Relaxed structures: HfWN2

In HfWN2, one N atom in 18 was replaced by C, O or P. All runs used one cell of 36 atoms, in which the atoms and the lattice relaxed.

C substituting for N in HfWN2 (P-6m2), 1 in 18, relaxed in PBE (VASP):
{"group": "R3m", "cell": {"a": 8.908, "c": 17.231}, "sites": [["C", "3a", 0, 0, 0.924], ["Hf", "9b", 0.2219, 0.1109, 0.8339], ["Hf", "9b", 0.2221, 0.4443, 0.1664], ["Hf", "9b", 0.2222, 0.1111, 0.1667], ["N", "3a", 0, 0, 0.0765], ["N", "3a", 0, 0, 0.2581], ["N", "3a", 0, 0, 0.4096], ["N", "3a", 0, 0, 0.5908], ["N", "3a", 0, 0, 0.7422], ["N", "18c", 0.0003, 0.3352, 0.9241], ["N", "18c", 0.0005, 0.3343, 0.409], ["W", "9b", 0.1104, 0.2207, 0.9991], ["W", "9b", 0.1109, 0.2218, 0.6665], ["W", "9b", 0.111, 0.2219, 0.334]]}

O substituting for N in HfWN2 (P-6m2), 1 in 18, relaxed in PBE (VASP):
{"group": "R3m", "cell": {"a": 8.926, "c": 17.194}, "sites": [["Hf", "9b", 0.2212, 0.4425, 0.499], ["Hf", "9b", 0.2215, 0.1107, 0.1663], ["Hf", "9b", 0.2219, 0.4439, 0.1671], ["N", "3a", 0, 0, 0.0735], ["N", "3a", 0, 0, 0.2567], ["N", "3a", 0, 0, 0.4088], ["N", "3a", 0, 0, 0.5911], ["N", "3a", 0, 0, 0.7425], ["N", "18c", 0.0004, 0.3316, 0.9241], ["N", "18c", 0.0035, 0.3342, 0.4104], ["O", "3a", 0, 0, 0.915], ["W", "9b", 0.1031, 0.5516, 0.6701], ["W", "9b", 0.1099, 0.5549, 0.3336], ["W", "9b", 0.1105, 0.5553, 0.9993]]}

P substituting for N in HfWN2 (P-6m2), 1 in 18, relaxed in PBE (VASP):
36
Lattice="-4.6412 -2.6796 5.3953 0.1882 5.378 5.5593 -4.7516 2.5261 -5.5593" pbc="T T T"
P -4.57 2.634 -4.702
N -4.655 2.585 -1.402
W -3.175 1.649 -0.058
W -6.096 1.753 -0.078
W -4.726 4.335 -0.058
N -6.067 0.049 1.253
N -3.118 -0.025 1.29
N -7.557 2.629 1.253
N -4.662 2.581 1.304
N -1.731 2.568 1.302
N -3.207 5.126 1.302
N -6.146 5.22 1.29
Hf -7.716 0.817 2.617
Hf -1.581 0.868 2.668
Hf -4.605 6.105 2.668
Hf -4.662 0.813 2.814
Hf -6.193 3.465 2.814
Hf -3.085 3.491 2.77
N -6.289 -0.21 4.038
N -7.892 2.567 4.038
N -1.444 2.624 4.144
N -3.016 5.346 4.144
N -2.915 0.083 4.183
N -4.557 2.641 4.233
N -5.951 5.343 4.183
W -6.524 1.506 5.353
W -1.526 4.391 5.428
W -4.557 -0.283 5.538
W -2.88 1.85 5.53
W -7.089 4.104 5.538
W -4.404 4.49 5.53
N -4.218 2.837 6.905
Hf -4.602 0.88 8.049
Hf -6.105 3.483 8.049
Hf -3.062 3.505 8.541
N -4.847 2.474 9.363
